Relaxed structures: PbSnO3

Biaxial strain was applied to PbSnO3 in the (010) plane. Positive strain is tensile. The atoms and the rest of the lattice relaxed, so that the only stress is the imposed one.

PbSnO3 (Amm2), +0.75% biaxial strain in the (010) plane, relaxed in PBE (GPAW):
{"group": "Amm2", "cell": {"a": 4.15, "b": 5.822, "c": 5.954}, "sites": [["O", "2a", 0, 0, 0.5528], ["O", "4e", 0.5, 0.2316, 0.7922], ["Pb", "2a", 0, 0, 0.9567], ["Sn", "2b", 0.5, 0, 0.5132]]}

PbSnO3 (Amm2), +1.5% biaxial strain in the (010) plane, relaxed in PBE (GPAW):
{"group": "Amm2", "cell": {"a": 4.181, "b": 5.793, "c": 5.998}, "sites": [["O", "2a", 0, 0, 0.5534], ["O", "4e", 0.5, 0.232, 0.7926], ["Pb", "2a", 0, 0, 0.9539], ["Sn", "2b", 0.5, 0, 0.5144]]}

PbSnO3 (Amm2), +2.25% biaxial strain in the (010) plane, relaxed in PBE (GPAW):
{"group": "Amm2", "cell": {"a": 4.212, "b": 5.766, "c": 6.043}, "sites": [["O", "2a", 0, 0, 0.5543], ["O", "4e", 0.5, 0.2322, 0.7932], ["Pb", "2a", 0, 0, 0.9509], ["Sn", "2b", 0.5, 0, 0.5155]]}

PbSnO3 (Amm2), +2.25% biaxial strain in the (010) plane, other dimensions held, relaxed in PBE (GPAW):
{"group": "Amm2", "cell": {"a": 4.212, "b": 5.851, "c": 6.043}, "sites": [["O", "2a", 0, 0, 0.5545], ["O", "4e", 0.5, 0.2309, 0.7945], ["Pb", "2a", 0, 0, 0.9496], ["Sn", "2b", 0.5, 0, 0.5138]]}
